Relaxed structures: HfPt3S8

Sheets with different numbers of layers were taken from layered HfPt3S8, stacked as in the bulk. Each sheet stands free in vacuum, and its atoms and in-plane lattice relaxed.

HfPt3S8 (C2/m), relaxed in HSE06+D3 (VASP):
{"group": "C2/m", "cell": {"a": 11.505, "b": 7.012, "c": 8.354, "beta": 133.48}, "sites": [["Hf", "2a", 0, 0, 0], ["Pt", "2b", 0, 0.5, 0], ["Pt", "4f", 0.25, 0.25, 0.5], ["S", "4i", 0.0584, 0, 0.3523], ["S", "4i", 0.0605, 0.5, 0.3338], ["S", "8j", 0.2066, 0.2644, 0.1759]]}

HfPt3S8 (C2/m), relaxed in rVV10 (our DFT code):
{"group": "C2/m", "cell": {"a": 11.105, "b": 7.181, "c": 8.322, "beta": 131.83}, "sites": [["Hf", "2a", 0, 0, 0], ["Pt", "2b", 0, 0.5, 0], ["Pt", "4f", 0.25, 0.25, 0.5], ["S", "4i", 0.2015, 0.5, 0.6513], ["S", "4i", 0.2196, 0, 0.6661], ["S", "8j", 0.0385, 0.2621, 0.8256]]}

A sheet of HfPt3S8 (C2/m), 1 layer, relaxed in HSE06+D3 (VASP):
12
Lattice="6.993 -0.0087 0 -3.489 6.0604 0 0 0 15.7933" pbc="T T F"
S 0.003 2.137 6.526
S -1.64 4.99 6.526
S 1.652 4.986 6.526
S 3.499 2.014 6.668
Hf 0 0 7.897
Pt 3.496 -0.004 7.897
Pt -1.744 3.03 7.897
Pt 1.752 3.026 7.897
S 0.005 4.037 9.125
S 1.852 1.066 9.267
S 5.144 1.062 9.267
S 3.501 3.915 9.267

A sheet of HfPt3S8 (C2/m), 1 layer, relaxed in rVV10 (our DFT code):
12
Lattice="7.1314 -0.0088 0 -3.558 6.1804 0 0 0 15.7933" pbc="T T F"
S 0.003 2.164 6.492
S -1.686 5.096 6.492
S 1.698 5.092 6.492
S 3.568 2.054 6.632
Hf 0 0 7.897
Pt 3.566 -0.004 7.897
Pt -1.779 3.09 7.897
Pt 1.787 3.086 7.897
S 0.005 4.117 9.162
S 1.875 1.08 9.301
S 5.259 1.075 9.301
S 3.571 4.008 9.301

A sheet of HfPt3S8 (C2/m), 1 layer, relaxed in r2SCAN+D3(BJ) (our DFT code):
12
Lattice="7.0214 -0.0087 0 -3.5032 6.0851 0 0 0 15.7933" pbc="T T F"
S 0.003 2.14 6.514
S -1.651 5.013 6.514
S 1.663 5.009 6.514
S 3.513 2.023 6.654
Hf 0 0 7.897
Pt 3.511 -0.004 7.897
Pt -1.752 3.043 7.897
Pt 1.759 3.038 7.897
S 0.005 4.054 9.139
S 1.855 1.068 9.279
S 5.169 1.064 9.279
S 3.516 3.936 9.279

A sheet of HfPt3S8 (C2/m), 2 layers, relaxed in HSE06+D3 (VASP):
24
Lattice="6.9884 -0.0055 0 -3.4839 6.058 0 0 0 21.3463" pbc="T T F"
S -1.641 4.991 6.309
S -0.037 2.135 6.47
S 1.634 5.022 6.47
S 3.447 2.045 6.557
Pt 3.443 0.021 7.776
Pt 1.71 3.051 7.809
Pt 5.2 3.056 7.776
Hf -3.335 5.972 7.779
S 5.14 1.065 9.048
S -0.044 4.066 9.014
S 1.822 1.096 9.198
S 3.461 3.927 9.198
S -0.07 1.93 12.148
S 1.796 5.152 12.148
S 3.601 1.956 12.298
S -1.688 5.018 12.332
Pt -3.441 6.033 13.537
Pt -1.691 3.005 13.571
Hf 1.603 3.113 13.567
Pt 0.056 6.022 13.571
S 5.293 0.976 14.79
S 1.789 0.891 14.877
S 3.622 4.057 14.877
S -0.091 4.093 15.038

A sheet of HfPt3S8 (C2/m), 2 layers, relaxed in rVV10 (our DFT code):
24
Lattice="7.1398 -0.0063 0 -3.5601 6.189 0 0 0 21.3463" pbc="T T F"
S -1.662 5.09 6.378
S -0.014 2.15 6.573
S 1.708 5.125 6.573
S 3.543 2.076 6.651
Pt 3.54 0.007 7.905
Pt 1.77 3.103 7.944
Pt 5.336 3.109 7.905
Hf -3.358 6.072 7.883
S 5.291 1.064 9.194
S -0.024 4.142 9.18
S 1.864 1.094 9.361
S 3.559 4.021 9.361
S -0.075 1.998 11.986
S 1.81 5.253 11.986
S 3.639 2.021 12.152
S -1.746 5.139 12.166
Pt -1.75 3.085 13.441
Pt -3.54 6.177 13.402
Pt 0.033 6.165 13.441
Hf 1.587 3.209 13.464
S 5.387 1.009 14.695
S 1.804 0.942 14.773
S 3.661 4.149 14.773
S -0.109 4.191 14.968

A sheet of HfPt3S8 (C2/m), 2 layers, relaxed in r2SCAN+D3(BJ) (our DFT code):
24
Lattice="7.018 -0.0049 0 -3.4982 6.084 0 0 0 21.3463" pbc="T T F"
S -1.634 5.005 6.367
S -0.02 2.127 6.543
S 1.665 5.038 6.543
S 3.475 2.046 6.624
Pt 3.472 0.012 7.857
Pt 1.732 3.055 7.894
Pt 5.238 3.062 7.857
Hf -3.319 5.98 7.853
S 5.184 1.057 9.132
S -0.03 4.076 9.111
S 1.839 1.089 9.294
S 3.492 3.942 9.294
S -0.08 1.951 12.052
S 1.788 5.177 12.052
S 3.594 1.977 12.214
S -1.708 5.047 12.235
Pt -1.712 3.028 13.49
Hf 1.581 3.143 13.493
Pt -3.471 6.068 13.452
Pt 0.042 6.056 13.49
S 5.303 0.988 14.723
S 1.78 0.912 14.803
S 3.615 4.081 14.803
S -0.104 4.119 14.98
